Monoclinic Y2Ga3AlN6 from first principles

This crystal was modelled from Y2Sc3AlN6 (Cm; itself made from ScN by substitution) by replacing Sc by Ga.

Method
The geometry is from r2SCAN (VASP, 520 eV cutoff) under symmetry constraints. Single-point runs followed with the hybrid HSE06 (VASP). Values from PBEsol (Quantum ESPRESSO) follow a separate relaxation.

Computing times, on virtual CPUs of a shared Intel Xeon server
Method | k-points | One run
r2SCAN (VASP) | 8×4×8 | not given
PBEsol (Quantum ESPRESSO) | 8×4×8 | 2.5 min on 8 CPUs
revTPSS (VASP) | 8×4×8 | not given
HSE06 (VASP) | 5×3×5 | not given
One run is the wall time to compute the 12-atom cell from scratch, at fixed geometry with those k-points, plus any analysis of its bands, orbitals and charges, which differs between methods.

An atom moved by 0.9 Å as the cell relaxed, so its bonds may not be those that it was built with. The cell's proportions changed by 93% as it relaxed.

Structure
The crystal is monoclinic (Cm). Its primitive cell in fractional coordinates:
a, b, c = 3.339, 9.221, 5.863 Å; α, β, γ = 113.4°, 106.55°, 90°
N 0.1687 0.5375 0.3375
N 0.1681 0.0691 0.3362
N 0.8466 0.8451 0.6931
N 0.4905 0.6734 0.9811
N 0.8565 0.3498 0.713
N 0.4685 0.1596 0.9369
Al 0.3403 0.2379 0.6805
Ga 0.9875 0.0566 0.975
Ga 0.0014 0.5603 0.0029
Ga 0.3374 0.7239 0.6749
Y 0.6645 0.3789 0.329
Y 0.6699 0.908 0.3399

Properties
Band gap (eV): r2SCAN gives 2.07, HSE06 gives 2.79, PBEsol gives 1.65
Formation energy (eV/atom): r2SCAN gives −1.084, PBEsol gives −0.969
Volume per atom (Å³): r2SCAN gives 13.13, PBEsol gives 13.01
Harmonic-mean electron mass (m_e): r2SCAN gives 0.303, PBEsol gives 0.286
Harmonic-mean hole mass (m_e): r2SCAN gives 1.26, PBEsol gives 1.30

In r2SCAN the gap is indirect; the valence edge is mainly N p.

Stability
At 0 K, the machine-learned potential PET-OMAD-S finds no imaginary vibration in a supercell of 24 atoms.